GdTiO3Cl (C2/m)

The starting structure is Materials Project mp-1212518.

VASP relaxed the atoms and the lattice in PBE+U, with PBE PAW potentials (O, Cl, Ti_pv, Gd), a 520 eV cutoff, Gaussian smearing of 0.05 eV, U = 6 eV on Gd f and 6×6×3 k-points along the computed cell's own vectors. The spins are collinear and spin–orbit coupling is left out, so no moment has an orbital part. An atom's moment is the part within a sphere round it, so the atoms' moments needn't add up to the cell's. In a test, a search of spin orders like the one below ended with antiparallel spins for three in four known antiferromagnets, and with parallel ones for seven in eight ferromagnets.

Computing times, on virtual CPUs of a shared Intel Xeon server
Method | k-points | Work | Runs | Total CPU time
PBE+U (VASP) | 6×6×3 | 1 cell of 12 atoms, relaxed | 6 | 18 h
A total includes any relaxation, mostly from another method's geometry, and further runs for band edges, spin states, other properties or references, whose cells and meshes can differ.

The PBE+U formation energy is against the pure elements, each relaxed by the same method. It includes the fitted corrections of Wang et al. (2021) that the Materials Project uses: −0.687 eV for each O and −0.614 eV for each Cl. In a test on known compounds, such values lay typically 0.05 eV per atom from measured enthalpies, and over 0.18 in one case of ten. It doesn't show whether the crystal is stable against other compounds.

Net spin moment of the 12-atom cell: PBE+U gives 14.00 μB
Formation energy: PBE+U gives −3.514 eV/atom
Volume: PBE+U gives 15.71 Å³ per atom

In PBE+U the state given has parallel spins, and a gap at the computed k-points. Its spins started with sizes of 0.6 μB on Ti and 7 μB on Gd. The crystal was first relaxed from a start with parallel spins, and two other patterns of signs were then tried at that geometry. The first state is the one given. The nearest other had antiparallel spins that cancel, and lay within 1 meV per atom of Gd of it, above or below. So small a difference leaves the true order open. The relaxation kept the symmetry of the atoms and their starting spins. Any distortions of under 0.02 Å were then averaged out.

The crystal is monoclinic, C2/m (No. 12), with a = 9.871 Å, b = 3.947 Å, c = 10.083 Å, β = 106.3°. These and the sites are of the conventional cell, and the computed one has 12 atoms.

Element | Site | Position | Spin moment in PBE+U (μB)
O | 4i | 0.1504, 0, 0.2562 | −0.02
O | 4i | 0.3311, 0, 0.5626 | 0.00
O | 4i | 0.0756, 0, 0.6221 | −0.01
Cl | 4i | 0.3862, 0, 0.0942 | −0.01
Ti | 4i | 0.1201, 0, 0.4319 | 0.00
Gd | 4i | 0.7240, 0, 0.2059 | 6.84